Y2Mn3Sb3O14 (C2/m)

The starting structure is that of Ca3Pr2Sb3O14 (C2/m), with Ca replaced by Mn, and Pr replaced by Y.

Method
VASP relaxed the atoms and the lattice in PBE+U, with PBE PAW potentials (O, Mn_pv, Y_sv, Sb), a 520 eV cutoff, Gaussian smearing of 0.05 eV, U = 3.9 eV on Mn d and 4×4×4 k-points along the computed cell's own vectors. r2SCAN was run once at that geometry, with no U, from the same starting spins. The spins are collinear and spin–orbit coupling is left out, so no moment has an orbital part. An atom's moment is the part within a sphere round it, so the atoms' moments needn't add up to the cell's. In a test, such moments on V to Ni lay typically 0.2 to 0.4 μB from measured ordered moments. In a test, a search of spin orders like the one below ended with antiparallel spins for three in four known antiferromagnets, and with parallel ones for seven in eight ferromagnets.

Computing times, on virtual CPUs of a shared Intel Xeon server
Method | k-points | Work | Runs | Total CPU time
PBE+U (VASP) | 4×4×4 | 1 cell of 22 atoms, relaxed | 6 | 2.8 h
r2SCAN (VASP) | 4×4×4 | 1 cell of 22 atoms, fixed geometry | 1 | 81 min
A total includes any relaxation, mostly from another method's geometry, and further runs for band edges, spin states, other properties or references, whose cells and meshes can differ.

The PBE+U formation energy is against the pure elements, each relaxed by the same method but with no U on Mn. It includes the fitted corrections of Wang et al. (2021) that the Materials Project uses: −0.687 eV for each O and −1.668 eV for each Mn. In a test on known compounds, such values lay typically 0.05 eV per atom from measured enthalpies, and over 0.18 in one case of ten. It doesn't show whether the crystal is stable against other compounds.

Results
Property | Method and value
Net spin moment of the 22-atom cell | PBE+U gives 4.00 μB, r2SCAN gives 4.00 μB
Formation energy | PBE+U gives −2.479 eV/atom
Volume | PBE+U gives 12.43 Å³ per atom

In PBE+U the state given has antiparallel spins that don't cancel, and a gap at the computed k-points. Its spins started with sizes of 5 μB on Mn. The crystal was first relaxed from a start with parallel spins, and two other patterns of signs were then tried at that geometry. The lower lay 1 meV per atom of Mn below the first state, so it was relaxed in its turn and is the one given. The first had parallel spins, with a net moment of 14.00 μB for this cell. So small a difference leaves the true order open. The relaxation kept the symmetry of the atoms and their starting spins. Any distortions of under 0.02 Å were then averaged out.

Structure
The crystal is monoclinic, C2/m (No. 12), with a = 12.324 Å, b = 7.344 Å, c = 7.281 Å, β = 123.9°. These and the sites are of the conventional cell, and the computed one has 22 atoms.

Element | Site | Position | Spin moment in PBE+U (μB) | Spin moment in r2SCAN (μB)
O | 4i | 0.3287, 0, 0.0635 | 0.00 | 0.00
O | 4i | 0.6183, 0, 0.3711 | 0.00 | 0.00
O | 8j | 0.3767, 0.2926, 0.3258 | 0.01 | 0.02
O | 8j | 0.1288, 0.1970, 0.0901 | −0.04 | −0.03
O | 4i | 0.0928, 0, 0.3545 | 0.04 | 0.05
Mn | 2a | 0, 0, 0 | 3.86 | 3.74
Mn | 2d | 0, 1/2, 1/2 | 4.64 | 4.57
Mn | 2b | 0, 1/2, 0 | −4.66 | −4.59
Y | 4f | 1/4, 1/4, 1/2 | 0.01 | 0.01
Sb | 2c | 0, 0, 1/2 | 0.01 | 0.01
Sb | 4e | 1/4, 1/4, 0 | 0.01 | 0.01